Orthorhombic Sr4MnVO8 from first principles

The starting structure is that of Sr4CoNbO8 (Cmmm), with Nb replaced by V, and Co replaced by Mn.

Method
VASP relaxed the atoms and the lattice in PBE+U, with PBE PAW potentials (O, V_pv, Mn_pv, Sr_sv), a 520 eV cutoff, Gaussian smearing of 0.05 eV, U = 3.25 eV on V d, U = 3.9 eV on Mn d and 4×3×3 k-points along the computed cell's own vectors. r2SCAN was run once at that geometry, with no U, from the same starting spins. The spins are collinear and spin–orbit coupling is left out, so no moment has an orbital part. An atom's moment is the part within a sphere round it, so the atoms' moments needn't add up to the cell's. In a test, such moments on V to Ni lay typically 0.2 to 0.4 μB from measured ordered moments. In a test, a search of spin orders like the one below ended with antiparallel spins for three in four known antiferromagnets, and with parallel ones for seven in eight ferromagnets.

Computing times, on virtual CPUs of a shared Intel Xeon server
Method | k-points | Work | Runs | Total CPU time
PBE+U (VASP) | 4×3×3 | 1 cell of 28 atoms, relaxed | 7 | 5.6 h
r2SCAN (VASP) | 4×3×3 | 1 cell of 28 atoms, fixed geometry | 1 | 92 min
A total includes any relaxation, mostly from another method's geometry, and further runs for band edges, spin states, other properties or references, whose cells and meshes can differ.

The PBE+U formation energy is against the pure elements, each relaxed by the same method but with no U on V or Mn. It includes the fitted corrections of Wang et al. (2021) that the Materials Project uses: −0.687 eV for each O, −1.700 eV for each V and −1.668 eV for each Mn. In a test on known compounds, such values lay typically 0.05 eV per atom from measured enthalpies, and over 0.18 in one case of ten. It doesn't show whether the crystal is stable against other compounds.

Structure
The crystal is orthorhombic (Cmmm). Its 28-atom cell in POSCAR format:
Sr4MnVO8
1.0
-2.7866 6.2372 0
-5.5731 0 -5.5729
-5.5731 0 5.5729
O V Mn Sr
16 2 2 8
Direct
0.3142 0.9214 0.9214
0.3156 0.4211 0.9211
0.6844 0.5789 0.0789
0.6858 0.5786 0.5786
0 0.2614 0
0 0.7386 0
0 0.5 0.2386
0 0.5 0.7614
0.3142 0.4214 0.4214
0.3156 0.9211 0.4211
0.6844 0.0789 0.5789
0.6858 0.0786 0.0786
0 0.7614 0.5
0 0.2386 0.5
0 0 0.7386
0 0 0.2614
0 0.5 0
0 0 0.5
0 0 0
0 0.5 0.5
0.7116 0.8221 0.8221
0.7139 0.3215 0.8215
0.2861 0.6785 0.1785
0.2884 0.6779 0.6779
0.7116 0.3221 0.3221
0.7139 0.8215 0.3215
0.2861 0.1785 0.6785
0.2884 0.1779 0.1779

Spin moments in μB, in the same order of atoms:
PBE+U: −0.03 0.00 0.00 0.03 0.01 0.01 −0.01 −0.01 0.03 0.00 0.00 −0.03 −0.01 −0.01 0.01 0.01 0.00 0.00 3.81 −3.81 0.00 0.00 0.00 0.00 0.00 0.00 0.00 0.00
r2SCAN: −0.01 0.00 0.00 0.01 0.02 0.02 −0.02 −0.02 0.01 0.00 0.00 −0.01 −0.02 −0.02 0.02 0.02 0.00 0.00 3.64 −3.64 0.00 0.00 0.00 0.00 0.00 0.00 0.00 0.00

Results
Net spin moment of the 28-atom cell: PBE+U gives 0.00 μB, r2SCAN gives 0.00 μB
Formation energy: PBE+U gives −2.875 eV/atom
Volume: PBE+U gives 13.84 Å³ per atom

In PBE+U the state given has antiparallel spins that cancel, and a gap at the computed k-points. Its spins started with sizes of 5 μB on Mn. The cell was doubled to hold this order. The crystal was first relaxed from a start with parallel spins, and two other patterns of signs were then tried at that geometry. The lower lay 5 meV per atom of Mn below the first state, so it was relaxed in its turn and is the one given. The first had parallel spins, with a net moment of 8.00 μB for this cell. So small a difference leaves the true order open. The relaxation kept the symmetry of the atoms and their starting spins. Any distortions of under 0.02 Å were then averaged out.